Relaxed structures: NaBiHf2O6

In NaBiHf2O6, every Hf atom was replaced by Ti, Zr or Sn. Each began in the structure of NaBiHf2O6, and the atoms and the lattice relaxed within its symmetry.

NaBiHf2O6 (R3), relaxed in LDA (VASP):
{"group": "R3", "cell": {"a": 5.622, "c": 14.065}, "sites": [["Bi", "3a", 0, 0, 0.5111], ["Hf", "3a", 0, 0, 0.2317], ["Hf", "3a", 0, 0, 0.7344], ["Na", "3a", 0, 0, 0.0022], ["O", "9b", 0.0859, 0.3424, 0.8065], ["O", "9b", 0.0966, 0.7411, 0.3003]]}

NaBiHf2O6 (R3), relaxed in r2SCAN+D3(BJ)-ATM (our DFT code):
{"group": "R3", "cell": {"a": 5.686, "c": 14.247}, "sites": [["Bi", "3a", 0, 0, 0.4859], ["Hf", "3a", 0, 0, 0.2644], ["Hf", "3a", 0, 0, 0.769], ["Na", "3a", 0, 0, 0.9982], ["O", "9b", 0.0081, 0.4202, 0.5268], ["O", "9b", 0.0233, 0.5907, 0.0341]]}

NaBiHf2O6 (R3), relaxed in HSE03+SOC (our DFT code):
{"group": "R3", "cell": {"a": 5.712, "c": 14.358}, "sites": [["Bi", "3a", 0, 0, 0.5186], ["Hf", "3a", 0, 0, 0.2289], ["Hf", "3a", 0, 0, 0.7368], ["Na", "3a", 0, 0, 0.0017], ["O", "9b", 0.0923, 0.3406, 0.8066], ["O", "9b", 0.106, 0.7478, 0.298]]}

NaBiTi2O6 (R3), relaxed in HSE06 (our DFT code):
{"group": "R3", "cell": {"a": 5.451, "c": 13.658}, "sites": [["Bi", "3a", 0, 0, 0.4886], ["Na", "3a", 0, 0, 0.0016], ["O", "9b", 0.0005, 0.4434, 0.5277], ["O", "9b", 0.0111, 0.5608, 0.0343], ["Ti", "3a", 0, 0, 0.2589], ["Ti", "3a", 0, 0, 0.7652]]}

NaBiTi2O6 (R3), relaxed in LDA (VASP):
{"group": "R3", "cell": {"a": 5.401, "c": 13.382}, "sites": [["Bi", "3a", 0, 0, 0.4953], ["Na", "3a", 0, 0, 0.003], ["O", "9b", 0.003, 0.4368, 0.5268], ["O", "9b", 0.0118, 0.5704, 0.0315], ["Ti", "3a", 0, 0, 0.2624], ["Ti", "3a", 0, 0, 0.7645]]}

NaBiTi2O6 (R3), relaxed in r2SCAN+D3(BJ)-ATM (our DFT code):
{"group": "R3", "cell": {"a": 5.449, "c": 13.577}, "sites": [["Bi", "3a", 0, 0, 0.5085], ["Na", "3a", 0, 0, 0.9978], ["O", "9b", 0.1058, 0.3349, 0.8059], ["O", "9b", 0.1112, 0.7665, 0.3002], ["Ti", "3a", 0, 0, 0.2356], ["Ti", "3a", 0, 0, 0.7398]]}

NaBiTi2O6 (R3), relaxed in HSE03+SOC (our DFT code):
{"group": "R3", "cell": {"a": 5.458, "c": 13.682}, "sites": [["Bi", "3a", 0, 0, 0.5127], ["Na", "3a", 0, 0, 0.9986], ["O", "9b", 0.1132, 0.334, 0.8056], ["O", "9b", 0.1186, 0.7738, 0.2987], ["Ti", "3a", 0, 0, 0.234], ["Ti", "3a", 0, 0, 0.7415]]}

NaBiZr2O6 (R3), relaxed in LDA (VASP):
{"group": "R3", "cell": {"a": 5.662, "c": 14.204}, "sites": [["Bi", "3a", 0, 0, 0.4872], ["Na", "3a", 0, 0, 0.9952], ["O", "9b", 0.0107, 0.4156, 0.5277], ["O", "9b", 0.0244, 0.5983, 0.0343], ["Zr", "3a", 0, 0, 0.2644], ["Zr", "3a", 0, 0, 0.7672]]}

NaBiZr2O6 (R3), relaxed in r2SCAN+D3(BJ)-ATM (our DFT code):
{"group": "R3", "cell": {"a": 5.718, "c": 14.351}, "sites": [["Bi", "3a", 0, 0, 0.4845], ["Na", "3a", 0, 0, 0.996], ["O", "9b", 0.0091, 0.4177, 0.5275], ["O", "9b", 0.0248, 0.5951, 0.0352], ["Zr", "3a", 0, 0, 0.2632], ["Zr", "3a", 0, 0, 0.7681]]}

NaBiZr2O6 (R3), relaxed in HSE03+SOC (our DFT code):
{"group": "R3", "cell": {"a": 5.736, "c": 14.439}, "sites": [["Bi", "3a", 0, 0, 0.4802], ["Na", "3a", 0, 0, 0.9966], ["O", "9b", 0.0078, 0.4247, 0.5273], ["O", "9b", 0.0257, 0.5881, 0.0362], ["Zr", "3a", 0, 0, 0.262], ["Zr", "3a", 0, 0, 0.7705]]}

NaBiSn2O6 (R3), relaxed in HSE06 (our DFT code) (doubtful: two programs disagree under PBEsol):
{"group": "R3", "cell": {"a": 5.646, "c": 14.02}, "sites": [["Bi", "3a", 0, 0, 0.4884], ["Na", "3a", 0, 0, 0.0009], ["O", "9b", 0.0077, 0.4198, 0.5249], ["O", "9b", 0.0259, 0.5912, 0.0336], ["Sn", "3a", 0, 0, 0.2655], ["Sn", "3a", 0, 0, 0.7697]]}

NaBiSn2O6 (R3), relaxed in r2SCAN (our DFT code) (doubtful: two programs disagree under PBEsol):
{"group": "R3", "cell": {"a": 5.656, "c": 14.007}, "sites": [["Bi", "3a", 0, 0, 0.5098], ["Na", "3a", 0, 0, 0.9994], ["O", "9b", 0.086, 0.3418, 0.8083], ["O", "9b", 0.0981, 0.7394, 0.3002], ["Sn", "3a", 0, 0, 0.231], ["Sn", "3a", 0, 0, 0.7342]]}

NaBiSn2O6 (R3), relaxed in LDA (VASP):
{"group": "R3", "cell": {"a": 5.622, "c": 13.908}, "sites": [["Bi", "3a", 0, 0, 0.4918], ["Na", "3a", 0, 0, 0.9978], ["O", "9b", 0.0114, 0.4171, 0.5258], ["O", "9b", 0.0269, 0.6017, 0.0332], ["Sn", "3a", 0, 0, 0.2658], ["Sn", "3a", 0, 0, 0.7677]]}

NaBiSn2O6 (R3), relaxed in r2SCAN+D3(BJ)-ATM (our DFT code):
{"group": "R3", "cell": {"a": 5.643, "c": 13.956}, "sites": [["Bi", "3a", 0, 0, 0.4909], ["Na", "3a", 0, 0, 0.0007], ["O", "9b", 0.0087, 0.4191, 0.525], ["O", "9b", 0.0253, 0.5951, 0.0329], ["Sn", "3a", 0, 0, 0.2659], ["Sn", "3a", 0, 0, 0.7687]]}

NaBiSn2O6 (R3), relaxed in HSE03+SOC (our DFT code):
{"group": "R3", "cell": {"a": 5.653, "c": 14.032}, "sites": [["Bi", "3a", 0, 0, 0.4879], ["Na", "3a", 0, 0, 0.0007], ["O", "9b", 0.0079, 0.4209, 0.525], ["O", "9b", 0.0262, 0.591, 0.0338], ["Sn", "3a", 0, 0, 0.2652], ["Sn", "3a", 0, 0, 0.7699]]}

NaBiTi2O6 (R3), held on the lattice of NaBiHf2O6, relaxed in HSE06 (our DFT code):
{"group": "R3", "cell": {"a": 5.704, "c": 14.344}, "sites": [["Bi", "3a", 0, 0, 0.4758], ["Na", "3a", 0, 0, 0.9926], ["O", "9b", 0.0055, 0.5245, 0.0413], ["O", "9b", 0.1439, 0.3365, 0.8632], ["Ti", "3a", 0, 0, 0.2499], ["Ti", "3a", 0, 0, 0.7684]]}

NaBiTi2O6 (R3), held on the lattice of NaBiHf2O6, relaxed in PBEsol (our DFT code):
{"group": "R3", "cell": {"a": 5.682, "c": 14.267}, "sites": [["Bi", "3a", 0, 0, 0.4793], ["Na", "3a", 0, 0, 0.9953], ["O", "9b", 0.0058, 0.5409, 0.0394], ["O", "9b", 0.1234, 0.3369, 0.8629], ["Ti", "3a", 0, 0, 0.2522], ["Ti", "3a", 0, 0, 0.7666]]}

NaBiTi2O6 (R3), held on the lattice of NaBiHf2O6, relaxed in r2SCAN (our DFT code):
{"group": "R3", "cell": {"a": 5.699, "c": 14.298}, "sites": [["Bi", "3a", 0, 0, 0.5219], ["Na", "3a", 0, 0, 0.0062], ["O", "9b", 0.0029, 0.4636, 0.4703], ["O", "9b", 0.1361, 0.7961, 0.2933], ["Ti", "3a", 0, 0, 0.2327], ["Ti", "3a", 0, 0, 0.7483]]}

NaBiTi2O6 (R3), held on the lattice of NaBiHf2O6, relaxed in LDA (VASP):
{"group": "R3", "cell": {"a": 5.621, "c": 14.063}, "sites": [["Bi", "3a", 0, 0, 0.5167], ["Na", "3a", 0, 0, 0.0052], ["O", "9b", 0.0024, 0.4477, 0.4707], ["O", "9b", 0.1257, 0.7847, 0.2957], ["Ti", "3a", 0, 0, 0.2341], ["Ti", "3a", 0, 0, 0.7447]]}

NaBiTi2O6 (R3), held on the lattice of NaBiHf2O6, relaxed in r2SCAN+D3(BJ)-ATM (our DFT code):
{"group": "R3", "cell": {"a": 5.687, "c": 14.247}, "sites": [["Bi", "3a", 0, 0, 0.4788], ["Na", "3a", 0, 0, 0.9945], ["O", "9b", 0.007, 0.5392, 0.0395], ["O", "9b", 0.1285, 0.3361, 0.8629], ["Ti", "3a", 0, 0, 0.2523], ["Ti", "3a", 0, 0, 0.7671]]}
